Computed properties of PdCd2 (P-3m1)

This crystal was built from PtAu2 (P-3m1) by replacing Au by Zn, then replacing Pt by Pd, then replacing Zn by Cd.

Structure relaxed by r2SCAN in our DFT code. Relaxed separately: the hybrid HSE06 (our DFT code), PBEsol (our DFT code) and the machine-learned potential SevenNet-0.

Computing times, on virtual CPUs of a shared AMD EPYC server
Method | k-points | One run
r2SCAN (our DFT code) | 16×16×6 | 34 s on 1 CPU
r2SCAN (GPAW) | 16×16×6 | not given
PBEsol (our DFT code) | 16×16×6 | 27 s on 1 CPU
revTPSS (VASP) | 16×16×6 | not given
M06-SX (VASP) | 14×14×6 | not given
HSE06 (our DFT code) | 13×13×5 | 22 s on 6 CPUs
SevenNet-0 | n/a | under 1 s on 1 CPU
One run is the wall time to compute the 3-atom cell from scratch, at fixed geometry with those k-points, plus any analysis of its bands, orbitals and charges, which differs between methods. M06-SX (VASP) takes its exact exchange from every second k-point along each axis.

The Fermi velocity is from interpolated bands, which at times puts it 10 to 20% too low. HSE06 tends to make a metal's bands too wide and its moments too large, so a GGA is often nearer to measurement. The density of states is a broadened average over interpolated bands, and can be 20% or more from the value at the Fermi level itself.

The crystal is trigonal (P-3m1). Its primitive cell in fractional coordinates:
a, b, c = 3.048, 3.048, 6.978 Å; α, β, γ = 90°, 90°, 120°
Pd 0 0 0
Cd 0.3333 0.6667 0.3101
Cd 0.6667 0.3333 0.6899

Property | r2SCAN | HSE06 | PBEsol | SevenNet-0
Formation energy (eV/atom) | −0.200 | −0.282 | −0.180 | −0.222
Volume per atom (Å³) | 18.71 | 19.07 | 18.08 | 19.43
Bulk modulus (GPa) | n/a | 71 | 89 | 83
Density of states at E_F (states/eV per atom) | 0.34 | 0.29 | 0.37 | n/a
Shear modulus (GPa) | n/a | 16 | 19 | 17
Debye temperature from elasticity (K) | n/a | 163 | 177 | 168
Highest phonon at Γ (cm⁻¹) | 171 | 170 | 177 | 156
Mean Fermi velocity (10⁵ m/s) | 9.0 | 10.1 | 8.4 | n/a

It has no band gap in r2SCAN. It has none in M06-SX or HSE06 either.

At 0 K, r2SCAN finds no imaginary vibration at the zone centre.